Relaxed structures: CaPtAu2

In CaPtAu2, every Au atom was replaced by Li or Zn. Each began in the structure of CaPtAu2, and the atoms and the lattice relaxed within its symmetry.

CaPtAu2 (P4/mmm), relaxed in PBEsol (our DFT code):
{"group": "P4/mmm", "cell": {"a": 4.138, "c": 4.134}, "sites": [["Au", "2e", 0, 0.5, 0.5], ["Ca", "1a", 0, 0, 0], ["Pt", "1c", 0.5, 0.5, 0]]}

CaPtAu2 (P4/mmm), relaxed in rev-vdW-DF2 (VASP):
{"group": "P4/mmm", "cell": {"a": 4.185, "c": 4.161}, "sites": [["Au", "2e", 0, 0.5, 0.5], ["Ca", "1a", 0, 0, 0], ["Pt", "1c", 0.5, 0.5, 0]]}

CaPtAu2 (P4/mmm), relaxed in optPBE-vdW (VASP):
{"group": "P4/mmm", "cell": {"a": 4.257, "c": 4.201}, "sites": [["Au", "2e", 0, 0.5, 0.5], ["Ca", "1a", 0, 0, 0], ["Pt", "1c", 0.5, 0.5, 0]]}

CaPtAu2 (P4/mmm), relaxed in r2SCAN+SOC (our DFT code):
{"group": "P4/mmm", "cell": {"a": 4.176, "c": 4.155}, "sites": [["Au", "2e", 0, 0.5, 0.5], ["Ca", "1a", 0, 0, 0], ["Pt", "1c", 0.5, 0.5, 0]]}

CaPtAu2 (P4/mmm), relaxed in HSE06 (our DFT code):
{"group": "P4/mmm", "cell": {"a": 4.196, "c": 4.168}, "sites": [["Au", "2e", 0, 0.5, 0.5], ["Ca", "1a", 0, 0, 0], ["Pt", "1c", 0.5, 0.5, 0]]}

CaPtAu2 (P4/mmm), relaxed in BLYP (SIESTA):
{"group": "P4/mmm", "cell": {"a": 4.352, "c": 4.311}, "sites": [["Au", "2e", 0, 0.5, 0.5], ["Ca", "1a", 0, 0, 0], ["Pt", "1c", 0.5, 0.5, 0]]}

CaPtLi2 (P4/mmm), unstable to distortion according to a learned potential, relaxed in PBEsol (our DFT code):
{"group": "P4/mmm", "cell": {"a": 4.038, "c": 4.608}, "sites": [["Ca", "1a", 0, 0, 0], ["Li", "2e", 0, 0.5, 0.5], ["Pt", "1c", 0.5, 0.5, 0]]}

CaPtLi2 (P4/mmm), unstable to distortion according to a learned potential, relaxed in rev-vdW-DF2 (VASP):
{"group": "P4/mmm", "cell": {"a": 4.069, "c": 4.632}, "sites": [["Ca", "1a", 0, 0, 0], ["Li", "2e", 0, 0.5, 0.5], ["Pt", "1c", 0.5, 0.5, 0]]}

CaPtLi2 (P4/mmm), unstable to distortion according to a learned potential, relaxed in optPBE-vdW (VASP):
{"group": "P4/mmm", "cell": {"a": 4.108, "c": 4.661}, "sites": [["Ca", "1a", 0, 0, 0], ["Li", "2e", 0, 0.5, 0.5], ["Pt", "1c", 0.5, 0.5, 0]]}

CaPtLi2 (P4/mmm), unstable to distortion according to a learned potential, relaxed in r2SCAN+SOC (our DFT code):
{"group": "P4/mmm", "cell": {"a": 4.067, "c": 4.679}, "sites": [["Ca", "1a", 0, 0, 0], ["Li", "2e", 0, 0.5, 0.5], ["Pt", "1c", 0.5, 0.5, 0]]}

CaPtLi2 (P4/mmm), unstable to distortion according to a learned potential, relaxed in HSE06 (our DFT code):
{"group": "P4/mmm", "cell": {"a": 4.099, "c": 4.672}, "sites": [["Ca", "1a", 0, 0, 0], ["Li", "2e", 0, 0.5, 0.5], ["Pt", "1c", 0.5, 0.5, 0]]}

CaPtLi2 (P4/mmm), unstable to distortion according to a learned potential, relaxed in BLYP (SIESTA):
{"group": "P4/mmm", "cell": {"a": 4.134, "c": 4.674}, "sites": [["Ca", "1a", 0, 0, 0], ["Li", "2e", 0, 0.5, 0.5], ["Pt", "1c", 0.5, 0.5, 0]]}

CaPtZn2 (P4/mmm), unstable to distortion according to a learned potential, relaxed in PBEsol (our DFT code):
{"group": "P4/mmm", "cell": {"a": 4.007, "c": 4.347}, "sites": [["Ca", "1a", 0, 0, 0], ["Pt", "1c", 0.5, 0.5, 0], ["Zn", "2e", 0, 0.5, 0.5]]}

CaPtZn2 (P4/mmm), unstable to distortion according to a learned potential, relaxed in rev-vdW-DF2 (VASP):
{"group": "P4/mmm", "cell": {"a": 4.046, "c": 4.411}, "sites": [["Ca", "1a", 0, 0, 0], ["Pt", "1c", 0.5, 0.5, 0], ["Zn", "2e", 0, 0.5, 0.5]]}

CaPtZn2 (P4/mmm), unstable to distortion according to a learned potential, relaxed in optPBE-vdW (VASP):
{"group": "P4/mmm", "cell": {"a": 4.097, "c": 4.49}, "sites": [["Ca", "1a", 0, 0, 0], ["Pt", "1c", 0.5, 0.5, 0], ["Zn", "2e", 0, 0.5, 0.5]]}

CaPtZn2 (P4/mmm), unstable to distortion according to a learned potential, relaxed in r2SCAN+SOC (our DFT code):
{"group": "P4/mmm", "cell": {"a": 4.036, "c": 4.386}, "sites": [["Ca", "1a", 0, 0, 0], ["Pt", "1c", 0.5, 0.5, 0], ["Zn", "2e", 0, 0.5, 0.5]]}

CaPtZn2 (P4/mmm), unstable to distortion according to a learned potential, relaxed in HSE06 (our DFT code):
{"group": "P4/mmm", "cell": {"a": 4.059, "c": 4.488}, "sites": [["Ca", "1a", 0, 0, 0], ["Pt", "1c", 0.5, 0.5, 0], ["Zn", "2e", 0, 0.5, 0.5]]}

CaPtZn2 (P4/mmm), unstable to distortion according to a learned potential, relaxed in BLYP (SIESTA):
{"group": "P4/mmm", "cell": {"a": 4.126, "c": 4.572}, "sites": [["Ca", "1a", 0, 0, 0], ["Pt", "1c", 0.5, 0.5, 0], ["Zn", "2e", 0, 0.5, 0.5]]}

CaPtLi2 (P4/mmm), held on the lattice of CaPtAu2, relaxed in r2SCAN (our DFT code):
{"group": "P4/mmm", "cell": {"a": 4.192, "c": 4.158}, "sites": [["Ca", "1a", 0, 0, 0], ["Li", "2e", 0, 0.5, 0.5], ["Pt", "1c", 0.5, 0.5, 0]]}

CaPtLi2 (P4/mmm), held on the lattice of CaPtAu2, relaxed in PBEsol (our DFT code):
{"group": "P4/mmm", "cell": {"a": 4.138, "c": 4.134}, "sites": [["Ca", "1a", 0, 0, 0], ["Li", "2e", 0, 0.5, 0.5], ["Pt", "1c", 0.5, 0.5, 0]]}

CaPtLi2 (P4/mmm), held on the lattice of CaPtAu2, relaxed in rev-vdW-DF2 (VASP):
{"group": "P4/mmm", "cell": {"a": 4.184, "c": 4.161}, "sites": [["Ca", "1a", 0, 0, 0], ["Li", "2e", 0, 0.5, 0.5], ["Pt", "1c", 0.5, 0.5, 0]]}

CaPtLi2 (P4/mmm), held on the lattice of CaPtAu2, relaxed in optPBE-vdW (VASP):
{"group": "P4/mmm", "cell": {"a": 4.257, "c": 4.201}, "sites": [["Ca", "1a", 0, 0, 0], ["Li", "2e", 0, 0.5, 0.5], ["Pt", "1c", 0.5, 0.5, 0]]}

CaPtLi2 (P4/mmm), held on the lattice of CaPtAu2, relaxed in r2SCAN+SOC (our DFT code):
{"group": "P4/mmm", "cell": {"a": 4.176, "c": 4.155}, "sites": [["Ca", "1a", 0, 0, 0], ["Li", "2e", 0, 0.5, 0.5], ["Pt", "1c", 0.5, 0.5, 0]]}

CaPtLi2 (P4/mmm), held on the lattice of CaPtAu2, relaxed in HSE06 (our DFT code):
{"group": "P4/mmm", "cell": {"a": 4.197, "c": 4.167}, "sites": [["Ca", "1a", 0, 0, 0], ["Li", "2e", 0, 0.5, 0.5], ["Pt", "1c", 0.5, 0.5, 0]]}

CaPtLi2 (P4/mmm), held on the lattice of CaPtAu2, relaxed in BLYP (SIESTA):
{"group": "P4/mmm", "cell": {"a": 4.352, "c": 4.31}, "sites": [["Ca", "1a", 0, 0, 0], ["Li", "2e", 0, 0.5, 0.5], ["Pt", "1c", 0.5, 0.5, 0]]}
